Relaxed structures: HfTiN2

The amount of C in HfTiN2 was varied, by putting it in place of one N atom (next to 5 Hf and 1 Ti) in cells of 32, 16 and 8 atoms. In each cell the atoms and the lattice relaxed.

HfTiN2 (P4/nmm), relaxed in r2SCAN (VASP):
{"group": "P4/nmm", "origin": 2, "cell": {"a": 3.114, "c": 8.8}, "sites": [["Hf", "2c", 0.25, 0.25, 0.6371], ["N", "2c", 0.25, 0.25, 0.3732], ["N", "2c", 0.25, 0.25, 0.879], ["Ti", "2c", 0.25, 0.25, 0.1126]]}

C substituting for N (next to 5 Hf and 1 Ti) in HfTiN2 (P4/nmm), 6.25% C, relaxed in r2SCAN (VASP):
{"group": "I4mm", "cell": {"a": 6.24, "c": 17.613}, "sites": [["C", "2a", 0, 0, 0.3146], ["Hf", "2a", 0, 0, 0.1854], ["Hf", "2a", 0, 0, 0.6822], ["Hf", "4b", 0, 0.5, 0.181], ["Hf", "8c", 0.2489, 0.2489, 0.3184], ["N", "2a", 0, 0, 0.0604], ["N", "2a", 0, 0, 0.5605], ["N", "2a", 0, 0, 0.8127], ["N", "4b", 0, 0.5, 0.0603], ["N", "4b", 0, 0.5, 0.3139], ["N", "8c", 0.2486, 0.2486, 0.6856], ["N", "8c", 0.2489, 0.2489, 0.9401], ["Ti", "2a", 0, 0, 0.4398], ["Ti", "2a", 0, 0, 0.9421], ["Ti", "4b", 0, 0.5, 0.4448], ["Ti", "8c", 0.2465, 0.2465, 0.0565]]}

C substituting for N (next to 5 Hf and 1 Ti) in HfTiN2 (P4/nmm), 6.25% C, relaxed in PBE (VASP):
{"group": "I4mm", "cell": {"a": 6.265, "c": 17.668}, "sites": [["C", "2a", 0, 0, 0.3149], ["Hf", "2a", 0, 0, 0.1853], ["Hf", "2a", 0, 0, 0.6822], ["Hf", "4b", 0, 0.5, 0.1811], ["Hf", "8c", 0.2491, 0.2491, 0.3183], ["N", "2a", 0, 0, 0.06], ["N", "2a", 0, 0, 0.5601], ["N", "2a", 0, 0, 0.8132], ["N", "4b", 0, 0.5, 0.0599], ["N", "4b", 0, 0.5, 0.3142], ["N", "8c", 0.2488, 0.2488, 0.6854], ["N", "8c", 0.2491, 0.2491, 0.9404], ["Ti", "2a", 0, 0, 0.44], ["Ti", "2a", 0, 0, 0.9421], ["Ti", "4b", 0, 0.5, 0.4445], ["Ti", "8c", 0.2468, 0.2468, 0.0567]]}

C substituting for N (next to 5 Hf and 1 Ti) in HfTiN2 (P4/nmm), 12.5% C, relaxed in r2SCAN (VASP):
16
Lattice="-3.1266 3.1266 0 -3.1266 -3.1266 0 3.1266 0 8.807" pbc="T T T"
Ti -3.127 -1.563 0.994
Ti -3.127 1.563 0.994
N -4.69 0 1.063
N -1.563 0 1.064
Hf -4.69 0 3.244
Hf -1.563 0 3.202
N -3.127 -1.563 3.258
N -3.127 1.563 3.258
N -1.563 0 5.529
C 1.563 0 5.531
Hf 0 -1.563 5.611
Hf 0 1.563 5.611
N 0 -1.563 7.756
Ti -1.563 0 7.81
Ti 1.563 0 7.777
N 0 1.563 7.756

C substituting for N (next to 5 Hf and 1 Ti) in HfTiN2 (P4/nmm), 12.5% C, relaxed in PBE (VASP):
16
Lattice="-3.1386 3.1386 0 -3.1386 -3.1386 0 3.1386 0 8.8346" pbc="T T T"
Ti -3.139 -1.569 1
Ti -3.139 1.569 1
N -4.708 0 1.059
N -1.569 0 1.062
Hf -1.569 0 3.214
N -3.139 -1.569 3.265
Hf -4.708 0 3.253
N -3.139 1.569 3.265
Hf 0 -1.569 5.626
N -1.569 0 5.553
C 1.569 0 5.555
Hf 0 1.569 5.626
N 0 -1.569 7.785
Ti -1.569 0 7.832
Ti 1.569 0 7.801
N 0 1.569 7.785

C substituting for N (next to 5 Hf and 1 Ti) in HfTiN2 (P4/nmm), 25% C, relaxed in r2SCAN (VASP):
8
Lattice="3.1403 0 0 0 3.1403 0 0 0 8.8152" pbc="T T T"
Ti 0 1.57 0.987
N 1.57 0 1.065
N 0 1.57 3.233
Hf 1.57 0 3.259
C 1.57 0 5.542
Hf 0 1.57 5.618
Ti 1.57 0 7.78
N 0 1.57 7.776

C substituting for N (next to 5 Hf and 1 Ti) in HfTiN2 (P4/nmm), 25% C, relaxed in PBE (VASP):
8
Lattice="3.1517 0 0 0 3.1517 0 0 0 8.843" pbc="T T T"
Ti 0 1.576 0.99
N 1.576 0 1.063
N 0 1.576 3.243
Hf 1.576 0 3.269
C 1.576 0 5.565
Hf 0 1.576 5.635
Ti 1.576 0 7.805
N 0 1.576 7.803
